Relaxed structures: ZrTiSeTe3

The amount of Fe in ZrTiSeTe3 was varied, by putting it in place of one Ti atom in cells of 48 and 24 atoms. In each cell the atoms and the lattice relaxed.

ZrTiSeTe3 (Pm), relaxed in r2SCAN+rVV10:
{"group": "Pm", "cell": {"a": 6.606, "b": 3.82, "c": 6.647, "beta": 90.06}, "sites": [["Se", "1b", 0.2253, 0.5, 0.8455], ["Te", "1a", 0.2751, 0, 0.3208], ["Te", "1a", 0.7306, 0, 0.6769], ["Te", "1b", 0.7472, 0.5, 0.1571], ["Ti", "1a", 0.0121, 0, 0.993], ["Zr", "1b", 0.0097, 0.5, 0.5068]]}

Fe substituting for Ti in ZrTiSeTe3 (Pm), 12.5% Fe, spin-polarized, relaxed in r2SCAN+rVV10:
48
Lattice="6.656 -7.6559 -6.5774 -6.656 -7.6559 6.5774 -6.6396 7.6559 -6.5884" pbc="T T T"
Te -2.11 -3.821 -8.398
Te -2.117 0 -8.401
Se 1.031 -5.746 -8.068
Se 1.039 -1.909 -8.062
Zr -3.394 -5.747 -6.662
Zr 3.299 -5.741 -6.651
Ti 0.042 -3.842 -6.657
Zr -3.356 -1.907 -6.651
Zr -3.356 1.907 -6.651
Te -1.043 -9.573 -4.922
Te -7.687 -5.714 -4.935
Te -1.043 -5.739 -4.922
Te -7.686 -1.904 -4.921
Te -1.04 -1.921 -4.915
Te -7.686 1.904 -4.921
Te -7.687 5.714 -4.935
Te -4.483 -7.656 -4.807
Te 2.15 -7.656 -4.81
Te -4.5 -3.818 -4.811
Te 2.162 -3.827 -4.802
Te -4.478 0 -4.804
Te -4.5 3.818 -4.811
Te -2.139 -11.476 -1.821
Te -2.127 -7.656 -1.81
Te -8.766 -3.835 -1.82
Te -2.139 -3.836 -1.821
Te -8.792 0 -1.82
Te -2.105 0 -1.795
Se 1.026 -13.358 -1.482
Se 1.038 -9.556 -1.491
Se 1.038 -5.755 -1.491
Se -5.617 -5.747 -1.484
Se 1.026 -1.954 -1.482
Se -5.625 -1.91 -1.49
Ti 0.07 -11.481 -0.103
Zr -3.372 -9.577 -0.06
Ti -6.585 -7.656 -0.087
Ti 0.033 -7.656 -0.07
Zr -3.372 -5.735 -0.06
Ti -6.614 -3.814 -0.08
Ti 0.07 -3.831 -0.103
Zr -10.05 -1.909 -0.084
Zr -3.357 -1.915 -0.074
Ti -6.592 0 -0.091
Te -7.696 -5.735 1.662
Te -4.514 -7.656 1.78
Te -4.494 -3.829 1.775
Fe -6.631 -7.656 6.553

Fe substituting for Ti in ZrTiSeTe3 (Pm), 12.5% Fe, spin-polarized, relaxed in rVV10:
48
Lattice="6.6981 -7.6945 -6.5703 -6.6981 -7.6945 6.5703 -6.6901 7.6945 -6.5899" pbc="T T T"
Te -0.988 -1.854 -11.537
Te -2.137 -3.853 -8.428
Te -2.144 0 -8.43
Se 1.039 -5.785 -8.107
Se 1.043 -1.921 -8.095
Zr -3.474 -5.808 -6.651
Ti 0.001 -3.874 -6.657
Fe -6.545 -7.694 -6.582
Zr 3.308 -5.773 -6.649
Zr -3.389 -1.913 -6.648
Zr -3.389 1.913 -6.648
Te -7.686 -5.84 -4.967
Te -1.068 -9.622 -4.899
Te -1.068 -5.767 -4.899
Te -7.743 -1.921 -4.896
Te -1.054 -1.942 -4.89
Te -7.743 1.921 -4.896
Te 2.152 -7.694 -4.767
Te 2.185 -3.858 -4.757
Te -4.548 -3.842 -4.775
Te -4.491 0 -4.758
Te -4.548 3.842 -4.775
Te -4.545 -7.694 -4.738
Te -2.161 -11.538 -1.853
Te -2.161 -3.851 -1.853
Te -8.835 -3.841 -1.858
Te -8.874 0 -1.853
Te -2.14 -7.694 -1.834
Te -2.003 0 -1.75
Se 0.994 -13.488 -1.504
Se 1.047 -9.611 -1.531
Se -5.655 -5.774 -1.525
Se 1.047 -5.778 -1.531
Se -5.659 -1.909 -1.536
Se 0.994 -1.901 -1.504
Ti 0.097 -11.535 -0.117
Zr -3.41 -9.641 -0.055
Ti -6.609 -7.694 -0.105
Ti 0.01 -7.694 -0.065
Zr -3.41 -5.748 -0.055
Ti 0.097 -3.854 -0.117
Ti -6.697 -3.821 -0.086
Zr -10.172 -1.886 -0.081
Zr -3.39 -1.922 -0.079
Ti -6.628 0 -0.103
Te -7.752 -5.752 1.681
Te -4.561 -7.694 1.813
Te -4.513 -3.836 1.814

Fe substituting for Ti in ZrTiSeTe3 (Pm), 25% Fe, spin-polarized, relaxed in r2SCAN+rVV10:
24
Lattice="-6.6393 0 6.5625 -6.6154 0 -6.5632 0.012 -7.6786 -6.5629" pbc="T T T"
Se -5.588 -5.777 -8.056
Ti -6.556 -3.867 -6.667
Zr -10.014 -5.759 -6.636
Zr -3.328 -5.762 -6.632
Te -7.659 -5.763 -4.901
Te -1.025 -5.724 -4.91
Te -7.652 -1.955 -4.91
Te -11.096 -3.829 -4.788
Te -4.469 -3.85 -4.788
Te -8.751 -3.831 -1.817
Te -2.124 -3.847 -1.817
Te -8.765 0 -1.806
Te -2.097 0 -1.797
Se -5.611 -5.733 -1.471
Se -12.239 -1.946 -1.472
Se -5.6 -1.902 -1.493
Ti -6.568 -3.812 -0.105
Zr -10.026 -1.92 -0.073
Zr -3.34 -1.916 -0.069
Ti -6.59 0 -0.074
Fe -13.218 0 -0.022
Te -7.671 -1.916 1.662
Te -11.113 0 1.794
Te -4.476 0 1.771

Fe substituting for Ti in ZrTiSeTe3 (Pm), 25% Fe, spin-polarized, relaxed in rVV10:
24
Lattice="-6.649 0 6.562 -6.6714 0 -6.6097 -0.0112 -7.6842 -6.5858" pbc="T T T"
Se -5.631 -5.783 -8.147
Zr -10.145 -5.781 -6.67
Zr -3.37 -5.773 -6.685
Ti -6.623 -3.883 -6.73
Te -1.001 -5.804 -4.956
Te -7.661 -1.881 -4.98
Te -7.727 -5.758 -4.924
Te -4.515 -3.869 -4.782
Te -11.175 -3.815 -4.805
Te -2.146 -3.871 -1.864
Te -8.806 -3.813 -1.888
Te -8.827 0 -1.859
Te -2.008 0 -1.79
Se -5.62 -1.902 -1.562
Se -5.674 -5.795 -1.512
Se -12.334 -1.89 -1.535
Ti -6.611 -3.802 -0.144
Zr -10.134 -1.903 -0.085
Zr -3.359 -1.911 -0.099
Ti -6.638 0 -0.1
Fe -13.198 0 -0.031
Te -7.716 -1.926 1.662
Te -11.198 0 1.829
Te -4.491 0 1.788
